Relaxed structures: Fe5CoNi2

Films of Fe5CoNi2 with (010) faces were cut to different thicknesses. Each has the bulk's composition, and bare surfaces. Indices refer to the conventional cell of the ordered crystal (Cmm2). The in-plane lattice was held at the bulk's, and all atoms relaxed.

The (010) surface of Fe5CoNi2 (Cmm2), 3.8 Å film, spin-polarized, relaxed in PBEsol:
16
Lattice="2.9237 0 0 0 15.4219 0 0 0 14.9235" pbc="T T F"
Fe 0 1.919 6.526
Fe 1.462 3.849 6.513
Fe 0 5.798 6.536
Fe 1.462 7.751 6.493
Ni 1.462 11.569 6.541
Fe 0 13.471 6.52
Co 0 9.647 6.578
Ni 1.462 15.395 6.551
Co 1.462 9.647 8.345
Fe 1.462 1.919 8.398
Fe 0 3.849 8.411
Fe 1.462 5.798 8.387
Fe 0 7.751 8.43
Ni 0 11.569 8.382
Fe 1.462 13.471 8.403
Ni 0 15.395 8.372

The (010) surface of Fe5CoNi2 (Cmm2), 5.8 Å film, spin-polarized, relaxed in PBEsol:
24
Lattice="2.9237 0 0 0 15.4219 0 0 0 16.847" pbc="T T F"
Fe 0 1.908 6.478
Fe 1.462 3.852 6.471
Fe 0 5.795 6.475
Fe 1.462 7.764 6.461
Fe 0 13.475 6.482
Co 0 9.668 6.592
Ni 1.462 11.572 6.559
Ni 1.462 15.395 6.565
Fe 1.462 1.912 8.424
Fe 0 3.847 8.424
Fe 1.462 5.784 8.424
Fe 0 7.719 8.424
Co 1.462 9.615 8.424
Ni 0 11.573 8.424
Fe 1.462 13.478 8.424
Ni 0 15.41 8.424
Co 0 9.668 10.256
Ni 1.462 11.572 10.288
Ni 1.462 15.395 10.282
Fe 0 1.908 10.369
Fe 1.462 3.852 10.376
Fe 0 5.795 10.372
Fe 1.462 7.764 10.386
Fe 0 13.475 10.365

The (010) surface of Fe5CoNi2 (Cmm2), 7.7 Å film, spin-polarized, relaxed in PBEsol:
32
Lattice="2.9237 0 0 0 15.4219 0 0 0 18.7706" pbc="T T F"
Fe 1.462 7.758 6.447
Fe 0 1.904 6.482
Fe 1.462 3.845 6.475
Fe 0 5.792 6.493
Fe 0 13.473 6.48
Co 0 9.657 6.593
Ni 1.462 11.561 6.575
Ni 1.462 15.392 6.566
Fe 1.462 1.9 8.407
Fe 0 3.842 8.402
Fe 1.462 5.794 8.402
Fe 0 7.744 8.405
Co 1.462 9.662 8.405
Fe 1.462 13.484 8.402
Ni 0 15.401 8.441
Ni 0 11.588 8.455
Ni 1.462 11.588 10.316
Ni 1.462 15.401 10.33
Fe 0 1.9 10.363
Fe 1.462 3.842 10.369
Fe 0 5.794 10.369
Fe 1.462 7.744 10.365
Co 0 9.662 10.365
Fe 0 13.484 10.369
Co 1.462 9.657 12.178
Ni 0 11.561 12.196
Ni 0 15.392 12.204
Fe 1.462 1.904 12.289
Fe 0 3.845 12.296
Fe 1.462 5.792 12.277
Fe 0 7.758 12.324
Fe 1.462 13.473 12.291

The (010) surface of Fe5CoNi2 (Cmm2), 9.6 Å film, spin-polarized, relaxed in PBEsol:
40
Lattice="2.9237 0 0 0 15.4219 0 0 0 20.6941" pbc="T T F"
Fe 1.462 7.759 6.443
Fe 0 1.902 6.472
Fe 1.462 3.846 6.465
Fe 0 5.792 6.481
Fe 0 13.473 6.466
Co 0 9.666 6.594
Ni 1.462 11.57 6.587
Ni 1.462 15.389 6.564
Fe 1.462 1.896 8.403
Fe 0 3.839 8.399
Fe 1.462 5.791 8.4
Fe 0 7.739 8.397
Co 1.462 9.65 8.412
Fe 1.462 13.478 8.397
Ni 0 15.398 8.442
Ni 0 11.575 8.472
Fe 0 1.89 10.347
Fe 1.462 3.84 10.347
Fe 0 5.796 10.347
Fe 1.462 7.754 10.347
Co 0 9.692 10.347
Ni 1.462 11.601 10.347
Fe 0 13.495 10.347
Ni 1.462 15.397 10.347
Ni 0 11.575 12.222
Fe 1.462 1.896 12.291
Fe 0 3.839 12.295
Fe 1.462 5.791 12.294
Fe 0 7.739 12.297
Co 1.462 9.65 12.283
Fe 1.462 13.478 12.297
Ni 0 15.398 12.252
Co 0 9.666 14.1
Ni 1.462 11.57 14.107
Ni 1.462 15.389 14.13
Fe 0 1.902 14.222
Fe 1.462 3.846 14.229
Fe 0 5.792 14.213
Fe 0 13.473 14.228
Fe 1.462 7.759 14.251
